Computed properties of PdFeZn2 (P4/mmm)

This crystal was built from PdNiZn2 (P4/mmm; itself made from NiZn by substitution) by replacing Ni by Fe.

PBE: plane-wave DFT (VASP), gave the structure
SevenNet-0: machine-learned potential, relaxed for itself

Computing times, on virtual CPUs of a shared server
Method | k-points | One run
PBE (VASP) | 12×12×7 | 3.9 min on 1 CPU
SevenNet-0 | n/a | under 1 s on 1 CPU
One run is the wall time to compute the 4-atom cell from scratch, at fixed geometry with those k-points, plus any analysis of its bands, orbitals and charges, which differs between methods.

The cell's proportions changed by 34% as it relaxed. The density of states is a broadened average over interpolated bands, and can be 20% or more from the value at the Fermi level itself. The Fermi velocity is from interpolated bands, which at times puts it 10 to 20% too low. Bulk PdFeZn2 was computed with parallel spins. At its relaxed geometry under PBE, the lower of two antiparallel starts ends within 15 meV per magnetic atom, so the true order is left open.

data_PdFeZn2
_symmetry_space_group_name_H-M 'P4/mmm'
_symmetry_Int_Tables_number 123
_cell_length_a 2.78
_cell_length_b 2.78
_cell_length_c 7.08
_cell_angle_alpha 90
_cell_angle_beta 90
_cell_angle_gamma 90
loop_
_atom_site_label
_atom_site_fract_x
_atom_site_fract_y
_atom_site_fract_z
Fe1 0 0 0
Zn1 0.5 0.5 0.2442
Pd1 0 0 0.5

Property | PBE | SevenNet-0
Formation energy (eV/atom) | −0.210 | −0.194
Spin moment per atom (μB) | 0.55 | n/a
Volume per atom (Å³) | 13.68 | 13.81
Bulk modulus (GPa) | n/a | 130
Density of states at E_F (states/eV per atom) | 0.49 | n/a
Highest phonon at Γ (cm⁻¹) | 230 | 227
Mean Fermi velocity (10⁵ m/s) | 4.5 | n/a

It has no band gap in PBE, and the states at the Fermi level are mainly Fe d.

At 0 K, PBE finds no imaginary vibration at the zone centre, though SevenNet-0 finds it unstable, with imaginary vibration in a supercell of 64 atoms (down to 46i cm⁻¹).